W3Nb3C2N4 (Amm2)

This crystal was built from W3Mo3C2N4 (Amm2; itself made from WN by substitution) by replacing Mo by Nb.

PBEsol: plane-wave DFT (VASP), gave the structure
MACE-MPA-0: machine-learned potential, relaxed for itself

Computing times, on virtual CPUs of a shared server
Method | k-points | One run
PBEsol (VASP) | 11×6×11 | 3.5 min on 6 CPUs
MS2 (VASP) | 11×6×11 | 7.2 min on 12 CPUs
MACE-MPA-0 | n/a | under 1 s on 1 CPU
One run is the wall time to compute the 12-atom cell from scratch, at fixed geometry with those k-points, plus any analysis of its bands, orbitals and charges, which differs between methods.

The density of states is a broadened average over interpolated bands, and can be 20% or more from the value at the Fermi level itself. The formation energy's elemental references include diamond-cubic C.

The crystal is orthorhombic (Amm2). Its primitive cell in extended XYZ format, in Å:
12
Lattice="0 0 -2.9137 0 -5.6796 0 -7.5937 0 1.4568" pbc="T T T"
C -4.141 -4.255 -1.457
C -4.141 -1.425 -1.457
N -6.792 -4.225 0
N -6.792 -1.455 0
N -1.707 -4.246 0
N -1.707 -1.433 0
Nb -0.029 0 0
Nb -5.057 -2.84 0
Nb -5.045 0 0
W -0.028 -2.84 0
W -2.526 -2.84 -1.457
W -2.535 0 -1.457

At 0 K, MACE-MPA-0 finds no imaginary vibration in a supercell of 24 atoms.

Method | Formation energy (eV/atom) | Volume per atom (Å³) | Bulk modulus (GPa) | Density of states within 0.4 eV of E_F (states/eV per atom)
PBEsol | −0.742 | 10.47 | n/a | 0.17
MACE-MPA-0 | −0.467 | 10.57 | 394 | n/a

It has no band gap in PBEsol, and the states at the Fermi level are mainly W d and Nb d.